Relaxed structures: Pd6CuGa

One point defect at a time was put into Pd6CuGa: Cu vacancy; N interstitial. The perfect cell has 32 atoms. Its lattice was held, and the atoms relaxed.

Pd6CuGa (P4/mmm), relaxed in r2SCAN+D3(BJ)-ATM:
{"group": "P4/mmm", "cell": {"a": 5.449, "c": 3.847}, "sites": [["Cu", "1b", 0, 0, 0.5], ["Ga", "1d", 0.5, 0.5, 0.5], ["Pd", "2e", 0, 0.5, 0.5], ["Pd", "4j", 0.2505, 0.2505, 0]]}

A neutral Cu vacancy in Pd6CuGa (P4/mmm), 32-atom cell, relaxed in r2SCAN:
{"group": "I4/mmm", "cell": {"a": 7.729, "c": 15.424}, "sites": [["Cu", "2b", 0, 0, 0.5], ["Cu", "4e", 0, 0, 0.2501], ["Ga", "4c", 0, 0.5, 0], ["Ga", "4d", 0, 0.5, 0.25], ["Pd", "8f", 0.25, 0.25, 0.25], ["Pd", "8h", 0.2486, 0.2486, 0], ["Pd", "16n", 0, 0.25, 0.1251], ["Pd", "16n", 0, 0.251, 0.3756]]}

A neutral Cu vacancy in Pd6CuGa (P4/mmm), 32-atom cell, relaxed in PBEsol:
{"group": "I4/mmm", "cell": {"a": 7.679, "c": 15.301}, "sites": [["Cu", "2b", 0, 0, 0.5], ["Cu", "4e", 0, 0, 0.2501], ["Ga", "4c", 0, 0.5, 0], ["Ga", "4d", 0, 0.5, 0.25], ["Pd", "8f", 0.25, 0.25, 0.25], ["Pd", "8h", 0.2487, 0.2487, 0], ["Pd", "16n", 0, 0.2494, 0.125], ["Pd", "16n", 0, 0.2507, 0.3756]]}

A neutral Cu vacancy in Pd6CuGa (P4/mmm), 32-atom cell, relaxed in r2SCAN+D3(BJ)-ATM:
{"group": "I4/mmm", "cell": {"a": 7.706, "c": 15.389}, "sites": [["Cu", "2b", 0, 0, 0.5], ["Cu", "4e", 0, 0, 0.2502], ["Ga", "4c", 0, 0.5, 0], ["Ga", "4d", 0, 0.5, 0.25], ["Pd", "8f", 0.25, 0.25, 0.25], ["Pd", "8h", 0.2484, 0.2484, 0], ["Pd", "16n", 0, 0.2497, 0.1251], ["Pd", "16n", 0, 0.251, 0.3757]]}

A neutral N interstitial in Pd6CuGa (P4/mmm), 32-atom cell, relaxed in r2SCAN:
{"group": "Imm2", "cell": {"a": 7.729, "b": 15.424, "c": 7.729}, "sites": [["Cu", "2a", 0, 0, 0.0052], ["Cu", "2b", 0, 0.5, 0.9987], ["Cu", "4d", 0, 0.2518, 0.0016], ["Ga", "2a", 0, 0, 0.4652], ["Ga", "2b", 0, 0.5, 0.505], ["Ga", "4d", 0, 0.2479, 0.5009], ["N", "2a", 0, 0, 0.747], ["Pd", "4c", 0.2343, 0.5, 0.2531], ["Pd", "4c", 0.2467, 0.5, 0.7468], ["Pd", "4d", 0, 0.1258, 0.223], ["Pd", "4d", 0, 0.1302, 0.7797], ["Pd", "4d", 0, 0.3726, 0.2242], ["Pd", "4d", 0, 0.3753, 0.7775], ["Pd", "8e", 0.2187, 0.3725, 0.5015], ["Pd", "8e", 0.2238, 0.1244, 0.5009], ["Pd", "8e", 0.249, 0.2492, 0.2514]]}

A neutral N interstitial in Pd6CuGa (P4/mmm), 32-atom cell, relaxed in PBEsol:
{"group": "Imm2", "cell": {"a": 7.679, "b": 15.301, "c": 7.679}, "sites": [["Cu", "2a", 0, 0, 0.0046], ["Cu", "2b", 0, 0.5, 0.9982], ["Cu", "4d", 0, 0.2519, 0.0019], ["Ga", "2a", 0, 0, 0.4656], ["Ga", "2b", 0, 0.5, 0.5048], ["Ga", "4d", 0, 0.2484, 0.5003], ["N", "2a", 0, 0, 0.7435], ["Pd", "4c", 0.2352, 0.5, 0.2531], ["Pd", "4c", 0.2464, 0.5, 0.7472], ["Pd", "4d", 0, 0.1259, 0.2317], ["Pd", "4d", 0, 0.1305, 0.7714], ["Pd", "4d", 0, 0.3724, 0.2337], ["Pd", "4d", 0, 0.375, 0.7682], ["Pd", "8e", 0.2294, 0.3728, 0.5016], ["Pd", "8e", 0.2336, 0.1246, 0.5013], ["Pd", "8e", 0.249, 0.2491, 0.2516]]}

A neutral N interstitial in Pd6CuGa (P4/mmm), 32-atom cell, relaxed in r2SCAN+D3(BJ)-ATM:
{"group": "Imm2", "cell": {"a": 7.706, "b": 15.389, "c": 7.706}, "sites": [["Cu", "2a", 0, 0, 0.0046], ["Cu", "2b", 0, 0.5, 0.9986], ["Cu", "4d", 0, 0.2518, 0.0017], ["Ga", "2a", 0, 0, 0.4655], ["Ga", "2b", 0, 0.5, 0.5053], ["Ga", "4d", 0, 0.2479, 0.5011], ["N", "2a", 0, 0, 0.7436], ["Pd", "4c", 0.2338, 0.5, 0.2534], ["Pd", "4c", 0.2468, 0.5, 0.7469], ["Pd", "4d", 0, 0.1258, 0.2242], ["Pd", "4d", 0, 0.1303, 0.7787], ["Pd", "4d", 0, 0.3723, 0.2256], ["Pd", "4d", 0, 0.3753, 0.7762], ["Pd", "8e", 0.2203, 0.3726, 0.5015], ["Pd", "8e", 0.2253, 0.1244, 0.5012], ["Pd", "8e", 0.249, 0.2491, 0.2515]]}
